Relaxed structures: ZnS

In ZnS, one S atom in 16 (site 1 of 4) was replaced by P or Se. All runs used one cell of 32 atoms, in which the atoms and the lattice relaxed.

P substituting for S (site 1 of 4) in ZnS (R3m), 1 in 16, spin-polarized, relaxed in PBE (VASP):
{"group": "R3m", "cell": {"a": 7.679, "c": 38.017}, "sites": [["P", "3a", 0, 0, 0.355], ["S", "3a", 0, 0, 0.1042], ["S", "3a", 0, 0, 0.5205], ["S", "3a", 0, 0, 0.9379], ["S", "9b", 0.0011, 0.5006, 0.3542], ["S", "9b", 0.1669, 0.3337, 0.8546], ["S", "9b", 0.1671, 0.3341, 0.4382], ["S", "9b", 0.1676, 0.3352, 0.2705], ["Zn", "3a", 0, 0, 0.0001], ["Zn", "3a", 0, 0, 0.1665], ["Zn", "3a", 0, 0, 0.4158], ["Zn", "3a", 0, 0, 0.5822], ["Zn", "9b", 0.0001, 0.5, 0.5833], ["Zn", "9b", 0.0015, 0.5008, 0.4168], ["Zn", "9b", 0.0046, 0.5023, 0.9992], ["Zn", "9b", 0.1674, 0.3348, 0.5001]]}

Se substituting for S (site 1 of 4) in ZnS (R3m), 1 in 16, relaxed in PBE (VASP):
{"group": "R3m", "cell": {"a": 7.722, "c": 37.907}, "sites": [["S", "3a", 0, 0, 0.0203], ["S", "3a", 0, 0, 0.4375], ["S", "3a", 0, 0, 0.6041], ["S", "9b", 0.1669, 0.3337, 0.1875], ["S", "9b", 0.1669, 0.3338, 0.3545], ["S", "9b", 0.1676, 0.3352, 0.7702], ["S", "9b", 0.1678, 0.3356, 0.9381], ["Se", "3a", 0, 0, 0.8543], ["Zn", "3a", 0, 0, 0.0823], ["Zn", "3a", 0, 0, 0.4998], ["Zn", "3a", 0, 0, 0.6667], ["Zn", "3a", 0, 0, 0.9192], ["Zn", "9b", 0.0001, 0.5, 0.0834], ["Zn", "9b", 0.0002, 0.5001, 0.9166], ["Zn", "9b", 0.1675, 0.3351, 0.0003], ["Zn", "9b", 0.1716, 0.3431, 0.8323]]}
